LiScCoH5 (P4/nmm)

The starting structure is that of Mg2CoH5 (P4/nmm), with Mg replaced by equal parts of Li and Sc in one ordered arrangement.

Method
The geometry is from PBE (GPAW, 650 eV cutoff) under symmetry constraints. Single-point runs followed with the hybrid HSE06 (VASP). Values from the machine-learned potential PET-OMat-S follow a separate relaxation.

Computing times, on virtual CPUs of a shared server
Method | k-points | One run
PBE (GPAW) | 5×5×4 | 1.7 min on 2 CPUs
TPSS (Quantum ESPRESSO) | 5×5×4 | not given
HSE06 (VASP) | 3×3×2 | not given
PET-OMat-S | n/a | under 1 s on 1 CPU
One run is the wall time to compute the 16-atom cell from scratch, at fixed geometry with those k-points, plus any analysis of its bands, orbitals and charges, which differs between methods.

The HSE06 k-mesh misses a band edge, which was reached by a step of 0.54 eV along the PBE bands. The properties listed below are for a state with no moment on Co.

Structure
{"space_group": "P4/nmm (No. 129, origin choice 1)", "abc_angstrom": [4.512, 4.512, 6.58], "angles": [90, 90, 90], "sites": [["H", "2c", 0.5, 0, 0.4652], ["H", "8j", 0.2568, 0.2432, 0.2259], ["Li", "2b", 0, 0, 0.5], ["Sc", "2a", 0, 0, 0], ["Co", "2c", 0.5, 0, 0.2252]]}

Sc has 8 H at 2.18 Å; Co has 5 H at 1.55 to 1.58 Å.

Properties
Band gap (eV): PBE gives 0.21, HSE06 gives 1.30
Formation energy (eV/atom): PBE gives −0.399, PET-OMat-S gives −0.408
Volume per atom (Å³): PBE gives 8.37, PET-OMat-S gives 8.28
Bulk modulus (GPa): PBE gives 50, PET-OMat-S gives 53
Shear modulus (GPa): PBE gives 37, PET-OMat-S gives 35
Debye temperature from elasticity (K): PBE gives 583, PET-OMat-S gives 566
Highest TO phonon at Γ (cm⁻¹): PBE gives 1816, PET-OMat-S gives 1777

The PBE gap is so narrow that the bands may be crossed or inverted.

Stability
At 0 K, PBE finds no imaginary vibration at the zone centre.